Cs2RbVOF5 (I4mm)

Cs2RbVOF5 was built from Cs2RbNbOF5 (I4mm) by replacing Nb by V.

r2SCAN: meta-GGA DFT (VASP), gave the structure
HSE06: hybrid DFT (VASP), at the r2SCAN geometry
PBEsol: plane-wave DFT (Quantum ESPRESSO), relaxed for itself

Computing times, on virtual CPUs of a shared Intel Xeon server
Method | k-points | One run
r2SCAN (VASP) | 7×7×7 | not given
PBEsol (Quantum ESPRESSO) | 7×7×7 | 4 min on 8 CPUs
SCAN+rVV10 (VASP) | 7×7×7 | not given
HSE06 (VASP) | 6×6×6 | not given
One run is the wall time to compute the 10-atom cell from scratch, at fixed geometry with those k-points, plus any analysis of its bands, orbitals and charges, which differs between methods. HSE06 (VASP) takes its exact exchange from every second k-point along each axis.

The spins were started parallel, and another order may lie lower.

The crystal is tetragonal (I4mm). Its primitive cell in fractional coordinates:
a, b, c = 6.484, 6.484, 6.484 Å; α, β, γ = 119.7°, 119.7°, 90.53°
O 0.0628 0.0628 0
F 0.4651 0.4651 0
F 0.4769 0.0571 0
F 0.4769 0.4769 0.4198
F 0.0571 0.4769 0
F 0.0571 0.0571 0.5802
Rb 0.7564 0.7564 0
V 0.244 0.244 0
Cs 0.5063 0.0063 0.5
Cs 0.0063 0.5063 0.5

Rb has 5 F at 2.66 to 2.67 and 1 O at 2.80 Å; V has 5 F at 1.94 to 2.02 and 1 O at 1.65 Å.

Property | Method and value
Band gap (eV) | r2SCAN gives 1.70, HSE06 gives 4.15, PBEsol gives 0.83
Formation energy (eV/atom) | r2SCAN gives −3.102, PBEsol gives −2.831
Spin moment per atom (μB) | r2SCAN gives 0.10, HSE06 gives 0.10, PBEsol gives 0.10
Volume per atom (Å³) | r2SCAN gives 19.36, PBEsol gives 18.99
Harmonic-mean electron mass (m_e) | r2SCAN gives 4.461

In r2SCAN the valence edge is mainly V d; the conduction edge is mainly V d. PBEsol+DMFT in the program w2dynamics has no result, as its self-consistent loop didn't settle.

At 0 K, the machine-learned potential PET-OMat-S finds no imaginary vibration in a supercell of 80 atoms.